Crystal record: RbK4CuO2S (P4/mmm)

This crystal was derived from RbK4CuO2Se (P4/mmm) by replacing Se by S.

How was it computed?
Structure relaxed by r2SCAN in our DFT code. Also run on that structure: the hybrid HSE06 (VASP). Relaxed separately: PBEsol (our DFT code).

Computing times, on virtual CPUs of a shared AMD EPYC server
Method | k-points | One run
r2SCAN (our DFT code) | 5×5×3 | 38 s on 1 CPU
PBEsol (our DFT code) | 5×5×3 | 25 s on 1 CPU
MGGAC (VASP) | 5×5×3 | not given
HSE06 (VASP) | 3×3×2 | not given
DD-r2SCANH (our DFT code) | 3×3×2 | 66 s on 1 CPU
One run is the wall time to compute the 9-atom cell from scratch, at fixed geometry with those k-points, plus any analysis of its bands, orbitals and charges, which differs between methods. One run of DD-r2SCANH (our DFT code) leaves out the run for its permittivity.

The formation energy's elemental references include the S8 molecule.

Where are the atoms?
The crystal is tetragonal (P4/mmm). Its primitive cell in POSCAR format:
RbK4CuO2S
1.0
5.2041 0 0
0 5.2041 0
0 0 9.0101
O K Cu S Rb
2 4 1 1 1
Direct
0 0 0.3023
0 0 0.6977
0 0.5 0.2528
0 0.5 0.7472
0.5 0 0.2528
0.5 0 0.7472
0 0 0.5
0.5 0.5 0
0 0 0

What does the calculation predict?
Property | Method and value
Band gap (eV) | r2SCAN gives 1.54, HSE06 gives 2.69, PBEsol gives 1.20
Formation energy (eV/atom) | r2SCAN gives −1.212, PBEsol gives −1.076
Volume per atom (Å³) | r2SCAN gives 27.11, PBEsol gives 26.61
Mean static permittivity | r2SCAN gives 8.2
Bulk modulus (GPa) | PBEsol gives 27
Harmonic-mean electron mass (m_e) | PBEsol gives 0.623

In r2SCAN the gap is nearly direct; the valence edge is mainly O p and Cu d. MGGAC in the program VASP disagrees on the harmonic-mean electron mass, giving 1.288 m_e. The hybrid DD-r2SCANH in our DFT code disagrees on the band gap, giving 4.29 eV.

What is known of its stability?
At 0 K, r2SCAN finds no imaginary vibration at the zone centre, though the machine-learned potential MACE-MPA-0 finds it unstable, with imaginary vibration in a supercell of 36 atoms (down to 47i cm⁻¹).